Relaxed structures: NaSbSeTe

One point defect at a time was put into NaSbSeTe: Se-on-Na antisite; Sb-on-Na antisite; Se-on-Sb antisite. The perfect cell has 28 atoms. Its lattice was held, and the atoms relaxed.

A neutral Se-on-Na antisite in NaSbSeTe (R3m), 28-atom cell, relaxed in PBEsol (VASP):
28
Lattice="6.328 -1.2178 -7.2644 4.2187 4.8713 7.2644 2.1093 -6.0891 7.2644" pbc="T T T"
Sb 6.328 -1.195 -1.623
Se 8.599 0.161 -0.208
Se 6.302 -3.832 -0.059
Se 4.165 -0.01 -0.054
Na 4.207 -2.454 1.632
Na 6.412 1.114 1.613
Na 2.091 1.282 1.576
Na 10.635 1.264 1.606
Na 6.291 -6.164 1.671
Se 8.445 -2.453 1.705
Te 10.493 -1.163 3.607
Te 6.403 -1.342 3.7
Te 4.296 2.431 3.698
Te 4.207 -4.869 3.792
Te 2.058 -1.109 3.799
Te 8.364 -4.972 3.882
Te 8.497 2.435 3.861
Sb 6.381 -3.715 5.542
Sb 10.635 -3.671 5.561
Sb 1.92 -3.636 5.551
Sb 8.525 -0.074 5.555
Sb 4.243 0.069 5.561
Sb 6.35 3.667 5.571
Se 8.495 -2.541 7.123
Se 6.356 1.192 7.12
Se 3.777 -2.189 7.474
Na 6.356 -1.233 8.817
Se 6.293 -1.198 14.384

A neutral Sb-on-Na antisite in NaSbSeTe (R3m), 28-atom cell, spin-polarized, relaxed in PBEsol (VASP):
{"group": "R3", "cell": {"a": 11.162, "c": 21.793}, "sites": [["Na", "9b", 0.0471, 0.2358, 0.4979], ["Na", "9b", 0.1466, 0.7168, 0.8303], ["Sb", "3a", 0, 0, 0.3157], ["Sb", "3a", 0, 0, 0.8258], ["Sb", "9b", 0.042, 0.2391, 0.9827], ["Sb", "9b", 0.1362, 0.7072, 0.315], ["Se", "3a", 0, 0, 0.5785], ["Se", "9b", 0.0523, 0.24, 0.2436], ["Se", "9b", 0.1521, 0.7102, 0.5712], ["Te", "3a", 0, 0, 0.0624], ["Te", "9b", 0.0426, 0.2309, 0.7339], ["Te", "9b", 0.1433, 0.716, 0.0646]]}

A neutral Se-on-Sb antisite in NaSbSeTe (R3m), 28-atom cell, spin-polarized, relaxed in PBEsol (VASP):
{"group": "R3", "cell": {"a": 11.162, "c": 21.793}, "sites": [["Na", "3a", 0, 0, 0.2565], ["Na", "9b", 0.0501, 0.2446, 0.9231], ["Na", "9b", 0.1543, 0.7145, 0.2636], ["Sb", "9b", 0.0367, 0.2334, 0.4063], ["Sb", "9b", 0.1513, 0.7226, 0.7392], ["Se", "3a", 0, 0, 0.0009], ["Se", "3a", 0, 0, 0.7811], ["Se", "9b", 0.0485, 0.2485, 0.6722], ["Se", "9b", 0.1406, 0.7114, 0.0023], ["Te", "3a", 0, 0, 0.4939], ["Te", "9b", 0.0513, 0.2388, 0.1582], ["Te", "9b", 0.1348, 0.7169, 0.491]]}
